Crystal record: PdPtS2 (R3m)

PdPtS2 was derived from PdPtTe2 (R3m; itself made from PtTe by substitution) by replacing Te by S.

Quantum ESPRESSO relaxed the cell in rev-vdW-DF2, with GBRV 1.5 ultrasoft PBE pseudopotentials, cutoffs of 45 Ry for the orbitals and 360 Ry for the density, and Gaussian smearing of 0.1 eV. A copy was also relaxed with LDA (VASP).

Computing times, on virtual CPUs of a shared server
Method | k-points | One run
rev-vdW-DF2 (Quantum ESPRESSO) | 10×10×10 | 1.8 min on 4 CPUs
LDA (VASP) | 10×10×10 | not given
r2SCAN+rVV10 (VASP) | 10×10×10 | not given
One run is the wall time to compute the 4-atom cell from scratch, at fixed geometry with those k-points, plus any analysis of its bands, orbitals and charges, which differs between methods.

The density of states is a broadened average over interpolated bands, and can be 20% or more from the value at the Fermi level itself. The formation energy's elemental references include the S8 molecule. The Fermi velocity is from interpolated bands, which at times puts it 10 to 20% too low.

Property | Method and value
Formation energy (eV/atom) | rev-vdW-DF2 gives −0.279, LDA gives −0.342
Volume per atom (Å³) | rev-vdW-DF2 gives 17.62, LDA gives 16.68
Density of states at E_F (states/eV per atom) | rev-vdW-DF2 gives 0.55, LDA gives 0.52
Mean Fermi velocity (10⁵ m/s) | rev-vdW-DF2 gives 5.7, LDA gives 6.1

It has no band gap in rev-vdW-DF2.

At 0 K, rev-vdW-DF2 in the program VASP finds no imaginary vibration at the zone centre.

The crystal is trigonal, R3m (No. 160, hexagonal axes), with a = 3.603 Å, c = 18.802 Å. Its sites are Pd 3a (0, 0, 0.3786); S 3a (0, 0, 0.1018), 3a (0, 0, 0.8991); Pt 3a (0, 0, 0.6205).